Relaxed structures: Na2CoSnO4

In Na2CoSnO4, one Co atom in 4 was replaced by Al or Sb. All runs used one cell of 32 atoms, in which the atoms and the lattice relaxed.

Al substituting for Co in Na2CoSnO4 (C2/m), 1 in 4, spin-polarized, relaxed in PBE:
{"group": "P-1", "cell": {"a": 7.247, "b": 7.258, "c": 8.344, "alpha": 75.63, "beta": 66.17, "gamma": 70.18}, "sites": [["Al", "1f", 0.5, 0, 0.5], ["Co", "1c", 0, 0.5, 0], ["Co", "2i", 0.2428, 0.2588, 0.2414], ["Na", "2i", 0.0634, 0.9208, 0.811], ["Na", "2i", 0.1781, 0.8254, 0.4407], ["Na", "2i", 0.3121, 0.6758, 0.0557], ["Na", "2i", 0.4376, 0.5668, 0.6929], ["O", "2i", 0.0624, 0.2264, 0.885], ["O", "2i", 0.0792, 0.6252, 0.7235], ["O", "2i", 0.1899, 0.5263, 0.3608], ["O", "2i", 0.2013, 0.1075, 0.5209], ["O", "2i", 0.3059, 0.9776, 0.1354], ["O", "2i", 0.3293, 0.377, 0.9715], ["O", "2i", 0.4331, 0.8774, 0.7502], ["O", "2i", 0.4579, 0.2493, 0.5941], ["Sn", "2i", 0.128, 0.3717, 0.6218], ["Sn", "2i", 0.3792, 0.1215, 0.8717]]}

Sb substituting for Co in Na2CoSnO4 (C2/m), 1 in 4, spin-polarized, relaxed in PBE:
{"group": "P-1", "cell": {"a": 7.323, "b": 7.359, "c": 8.541, "alpha": 74.9, "beta": 66.53, "gamma": 71.19}, "sites": [["Co", "1c", 0, 0.5, 0], ["Co", "2i", 0.2396, 0.2594, 0.2408], ["Na", "2i", 0.057, 0.9239, 0.8152], ["Na", "2i", 0.1822, 0.8215, 0.4371], ["Na", "2i", 0.3118, 0.6736, 0.0603], ["Na", "2i", 0.4362, 0.5661, 0.6994], ["O", "2i", 0.0629, 0.2264, 0.8841], ["O", "2i", 0.077, 0.629, 0.726], ["O", "2i", 0.1654, 0.1318, 0.5231], ["O", "2i", 0.1913, 0.5206, 0.3626], ["O", "2i", 0.31, 0.9765, 0.1389], ["O", "2i", 0.3227, 0.3778, 0.9772], ["O", "2i", 0.4247, 0.8698, 0.7848], ["O", "2i", 0.4406, 0.2779, 0.6148], ["Sb", "1f", 0.5, 0, 0.5], ["Sn", "2i", 0.1185, 0.3829, 0.6282], ["Sn", "2i", 0.3717, 0.1269, 0.8827]]}
